Relaxed structures: AgCu

In AgCu, every Cu atom was replaced by Co, Ni or Pt. Each began in the structure of AgCu, and the atoms and the lattice relaxed within its symmetry.

AgPt (P3m1), relaxed in PBEsol (VASP):
{"group": "P3m1", "cell": {"a": 2.769, "c": 9.409}, "sites": [["Ag", "1a", 0, 0, 0.5013], ["Ag", "1b", "1/3", "2/3", 0.2483], ["Pt", "1a", 0, 0, 0.9993], ["Pt", "1c", "2/3", "1/3", 0.7511]]}

AgNi (P3m1), held on the lattice of AgCu, spin-polarized, relaxed in PBEsol (VASP):
{"group": "P3m1", "cell": {"a": 2.742, "c": 8.727}, "sites": [["Ag", "1a", 0, 0, 0.5185], ["Ag", "1b", "1/3", "2/3", 0.2315], ["Ni", "1a", 0, 0, 0.978], ["Ni", "1c", "2/3", "1/3", 0.7719]]}
